Relaxed structures: W3MoS8

In W3MoS8, every S atom was replaced by O, Se or Te. Each began in the structure of W3MoS8, and the atoms and the lattice relaxed within its symmetry.

W3MoS8 (P-6m2), relaxed in r2SCAN+rVV10:
{"group": "P-6m2", "cell": {"a": 3.171, "c": 24.958}, "sites": [["Mo", "1a", 0, 0, 0], ["S", "2g", 0, 0, 0.1871], ["S", "2g", 0, 0, 0.3124], ["S", "2h", "1/3", "2/3", 0.0624], ["S", "2h", "1/3", "2/3", 0.4374], ["W", "1b", 0, 0, 0.5], ["W", "2h", "1/3", "2/3", 0.2497]]}

W3MoO8 (P-6m2), relaxed in r2SCAN+rVV10:
{"group": "P-6m2", "cell": {"a": 2.809, "c": 19.859}, "sites": [["Mo", "1a", 0, 0, 0], ["O", "2g", 0, 0, 0.1877], ["O", "2g", 0, 0, 0.3112], ["O", "2h", "1/3", "2/3", 0.0612], ["O", "2h", "1/3", "2/3", 0.4383], ["W", "1b", 0, 0, 0.5], ["W", "2h", "1/3", "2/3", 0.2494]]}

W3MoSe8 (P-6m2), relaxed in r2SCAN+rVV10:
{"group": "P-6m2", "cell": {"a": 3.301, "c": 26.275}, "sites": [["Mo", "1a", 0, 0, 0], ["Se", "2g", 0, 0, 0.1864], ["Se", "2g", 0, 0, 0.3131], ["Se", "2h", "1/3", "2/3", 0.0631], ["Se", "2h", "1/3", "2/3", 0.4366], ["W", "1b", 0, 0, 0.5], ["W", "2h", "1/3", "2/3", 0.2497]]}

W3MoTe8 (P-6m2), relaxed in r2SCAN+rVV10:
{"group": "P-6m2", "cell": {"a": 3.54, "c": 28.411}, "sites": [["Mo", "1a", 0, 0, 0], ["Te", "2g", 0, 0, 0.1865], ["Te", "2g", 0, 0, 0.3132], ["Te", "2h", "1/3", "2/3", 0.0632], ["Te", "2h", "1/3", "2/3", 0.4367], ["W", "1b", 0, 0, 0.5], ["W", "2h", "1/3", "2/3", 0.2499]]}

W3MoSe8 (P-6m2), held on the lattice of W3MoS8, relaxed in r2SCAN+rVV10:
{"group": "P-6m2", "cell": {"a": 3.171, "c": 24.957}, "sites": [["Mo", "1a", 0, 0, 0], ["Se", "2g", 0, 0, 0.1817], ["Se", "2g", 0, 0, 0.3178], ["Se", "2h", "1/3", "2/3", 0.0677], ["Se", "2h", "1/3", "2/3", 0.4319], ["W", "1b", 0, 0, 0.5], ["W", "2h", "1/3", "2/3", 0.2497]]}
